Relaxed structures: AuB3P3

In AuB3P3, every P atom was replaced by As or Sb. Each began in the structure of AuB3P3, and the atoms and the lattice relaxed within its symmetry.

AuB3As3 (Pm), held on the lattice of AuB3P3, relaxed in PBE (VASP):
{"group": "Pm", "cell": {"a": 5.653, "b": 4.156, "c": 5.688, "beta": 119.75}, "sites": [["As", "1b", 0.0194, 0.5, 0.3257], ["As", "1b", 0.062, 0.5, 0.7341], ["As", "1b", 0.4263, 0.5, 0.3545], ["Au", "1a", 0.6751, 0, 0.8525], ["B", "1b", 0.4192, 0.5, 0.0229], ["B", "1b", 0.6806, 0.5, 0.9894], ["B", "1b", 0.7174, 0.5, 0.7209]]}
